Relaxed structures: Sn2HfTiO6

Hydrostatic pressure was applied to Sn2HfTiO6. The atoms and the lattice relaxed at each pressure.

Sn2HfTiO6 (I4mm), at 4 GPa, relaxed in PBEsol (GPAW):
{"group": "I4mm", "cell": {"a": 5.567, "c": 8.249}, "sites": [["Hf", "2a", 0, 0, 0.2652], ["O", "2a", 0, 0, 0.0326], ["O", "2a", 0, 0, 0.5513], ["O", "8c", 0.2439, 0.2439, 0.8153], ["Sn", "4b", 0, 0.5, 0.4823], ["Ti", "2a", 0, 0, 0.7693]]}

Sn2HfTiO6 (I4mm), at 4 GPa, relaxed in RPBE (VASP) (doubtful: it relaxed to a cell whose proportions differ from the given one's by over 8%):
{"group": "I4mm", "cell": {"a": 5.571, "c": 8.935}, "sites": [["Hf", "2a", 0, 0, 0.2529], ["O", "2a", 0, 0, 0.0405], ["O", "2a", 0, 0, 0.5686], ["O", "8c", 0.2468, 0.2468, 0.8174], ["Sn", "4b", 0, 0.5, 0.4734], ["Ti", "2a", 0, 0, 0.7655]]}

Sn2HfTiO6 (I4mm), at 8 GPa, relaxed in PBEsol (GPAW):
{"group": "I4mm", "cell": {"a": 5.53, "c": 8.155}, "sites": [["Hf", "2a", 0, 0, 0.2655], ["O", "2a", 0, 0, 0.0305], ["O", "2a", 0, 0, 0.5484], ["O", "8c", 0.2437, 0.2437, 0.8151], ["Sn", "4b", 0, 0.5, 0.485], ["Ti", "2a", 0, 0, 0.7691]]}

Sn2HfTiO6 (I4mm), at 8 GPa, relaxed in RPBE (VASP):
{"group": "I4mm", "cell": {"a": 5.599, "c": 8.394}, "sites": [["Hf", "2a", 0, 0, 0.2634], ["O", "2a", 0, 0, 0.0359], ["O", "2a", 0, 0, 0.5543], ["O", "8c", 0.245, 0.245, 0.8147], ["Sn", "4b", 0, 0.5, 0.4816], ["Ti", "2a", 0, 0, 0.7682]]}

Sn2HfTiO6 (I4mm), at 12 GPa, relaxed in PBEsol (GPAW):
{"group": "I4mm", "cell": {"a": 5.492, "c": 8.089}, "sites": [["Hf", "2a", 0, 0, 0.2651], ["O", "2a", 0, 0, 0.0288], ["O", "2a", 0, 0, 0.5462], ["O", "8c", 0.2435, 0.2435, 0.8152], ["Sn", "4b", 0, 0.5, 0.4872], ["Ti", "2a", 0, 0, 0.7686]]}

Sn2HfTiO6 (I4mm), at 12 GPa, relaxed in RPBE (VASP):
{"group": "I4mm", "cell": {"a": 5.571, "c": 8.245}, "sites": [["Hf", "2a", 0, 0, 0.2653], ["O", "2a", 0, 0, 0.0334], ["O", "2a", 0, 0, 0.5502], ["O", "8c", 0.2446, 0.2446, 0.8139], ["Sn", "4b", 0, 0.5, 0.4852], ["Ti", "2a", 0, 0, 0.7689]]}
